GaAl2As2Sb (Pm)

The starting structure is that of AlAs (F-43m), with 1/3 of the As replaced by Sb and 1/3 of the Al replaced by Ga in one ordered arrangement.

How was it computed?
The geometry is from HSE06 (our DFT code, 420 eV cutoff) under symmetry constraints. Single-point runs followed with PBEsol+SOC (VASP). Values from r2SCAN (our DFT code) follow a separate relaxation.

Computing times, on virtual CPUs of a shared AMD EPYC server
Method | k-points | One run
HSE06 (our DFT code) | 3×5×2 | 76 s on 2 CPUs
r2SCAN (our DFT code) | 3×6×2 | 66 s on 1 CPU
PBEsol+SOC (VASP) | 3×6×2 | not given
mBJ (VASP) | 3×6×2 | not given
B1WC (VASP) | 2×3×1 | not given
One run is the wall time to compute the 12-atom cell from scratch, at fixed geometry with those k-points, plus any analysis of its bands, orbitals and charges, which differs between methods. Semilocal runs correct the energies, forces and stresses of HSE06 (our DFT code) for a coarse k-mesh, and a single run's time leaves them out.

The HSE06 k-mesh is coarse, which can put its gap about 0.05 eV off.

Where are the atoms?
The crystal is monoclinic (Pm). Its primitive cell in extended XYZ format, in Å:
12
Lattice="7.1529 0 0.0074 0 4.1281 0 0.0105 0 10.102" pbc="T T T"
Al 2.401 0 3.333
Al 3.486 2.064 10.05
Al 4.655 0 6.739
Al 5.953 2.064 3.553
Ga 0.111 0 0.048
Ga 1.304 2.064 6.606
As 1.234 2.064 4.138
As 2.426 0 0.845
As 3.563 2.064 7.572
As 4.729 0 4.275
Sb 0.022 0 7.527
Sb 5.938 2.064 0.913

What does the calculation predict?
Method | Band gap (eV) | Formation energy (eV/atom) | Volume per atom (Å³) | Harmonic-mean electron mass (m_e)
HSE06 | 1.41 | −0.459 | 24.86 | n/a
r2SCAN | 1.13 | −0.452 | 24.80 | 0.278
PBEsol+SOC | 0.62 | n/a | n/a | n/a

In HSE06 the gap is direct. PBEsol in our DFT code disagrees on the formation energy, giving −0.291 eV/atom. MS-PBEl in the program VASP has no result, as its relaxation didn't settle in 14 steps.

What is known of its stability?
At 0 K, HSE06 finds no imaginary vibration at the zone centre.